Relaxed structures: Mn2ZrSnO6

In Mn2ZrSnO6, every Sn atom was replaced by Ti, Ge or Pb. Each began in the structure of Mn2ZrSnO6, and the atoms and the lattice relaxed within its symmetry.

Mn2ZrTiO6 (R3), spin-polarized, relaxed in PBEsol (VASP):
{"group": "R3", "cell": {"a": 5.225, "c": 14.09}, "sites": [["Mn", "3a", 0, 0, 0.1398], ["Mn", "3a", 0, 0, 0.6391], ["O", "9b", 0.036, 0.3379, 0.4172], ["O", "9b", 0.0465, 0.6823, 0.9209], ["Ti", "3a", 0, 0, 0.3532], ["Zr", "3a", 0, 0, 0.8538]]}

Mn2ZrPbO6 (R3), held on the lattice of Mn2ZrSnO6, spin-polarized, relaxed in PBEsol (VASP):
{"group": "R3", "cell": {"a": 5.349, "c": 14.284}, "sites": [["Mn", "3a", 0, 0, 0.3601], ["Mn", "3a", 0, 0, 0.8455], ["O", "9b", 0.0471, 0.6907, 0.4292], ["O", "9b", 0.1138, 0.3382, 0.9148], ["Pb", "3a", 0, 0, 0.6184], ["Zr", "3a", 0, 0, 0.1442]]}
